Orthorhombic Ni2RhAl5 from first principles

Ni2RhAl5 was modelled from Ni2AgAl5 (Imm2; itself made from Al by substitution) by replacing Ag by Rh.

How was it computed?
r2SCAN: meta-GGA DFT (our DFT code), gave the structure
HSE06: hybrid DFT (our DFT code), relaxed for itself
SevenNet-l3i5: machine-learned potential, relaxed for itself
BEEF-vdW: plane-wave DFT (VASP), relaxed for itself

Computing times, on virtual CPUs of a shared AMD EPYC server
Method | k-points | One run
r2SCAN (our DFT code) | 9×9×9 | 1.8 min on 1 CPU
r2SCAN (VASP) | 9×9×9 | not given
BEEF-vdW (VASP) | 9×9×9 | not given
r2SCAN (our DFT code, second run) | 9×9×9 | 59 s on 1 CPU
HSE06 (our DFT code) | 7×7×7 | 2.1 min on 4 CPUs
SevenNet-l3i5 | n/a | under 1 s on 1 CPU
One run is the wall time to compute the 8-atom cell from scratch, at fixed geometry with those k-points, plus any analysis of its bands, orbitals and charges, which differs between methods.

The properties listed below are for a state with no moment on Ni. HSE06 tends to make a metal's bands too wide and its moments too large, so a GGA is often nearer to measurement. BEEF-vdW is a GGA with nonlocal correlation for dispersion forces, fitted with surface chemistry in mind. The density of states is a broadened average over interpolated bands, and can be 20% or more from the value at the Fermi level itself.

What does the calculation predict?
Property | Method and value
Formation energy (eV/atom) | r2SCAN gives −0.534, HSE06 gives −0.595, SevenNet-l3i5 gives −0.554, BEEF-vdW gives −0.518
Volume per atom (Å³) | r2SCAN gives 13.12, HSE06 gives 13.14, SevenNet-l3i5 gives 13.43, BEEF-vdW gives 13.55
Bulk modulus (GPa) | SevenNet-l3i5 gives 154
Density of states at E_F (states/eV per atom) | r2SCAN gives 0.29, HSE06 gives 0.20, BEEF-vdW gives 0.33

It has no band gap in r2SCAN. It has none in HSE06 either.

What is known of its stability?
At 0 K, SevenNet-l3i5 finds no imaginary vibration in a supercell of 32 atoms.

Where are the atoms?
The crystal is orthorhombic (Imm2). Its primitive cell in fractional coordinates:
a, b, c = 3.645, 3.681, 8.24 Å; α, β, γ = 102.91°, 77.22°, 90°
Al 0.9983 0.0017 0.0033
Al 0.3803 0.1197 0.2394
Al 0.2533 0.7467 0.4934
Al 0.1166 0.3834 0.7668
Al 0.7527 0.2473 0.4947
Ni 0.4951 0.5049 0.0097
Ni 0.8717 0.6283 0.2566
Rh 0.632 0.868 0.7361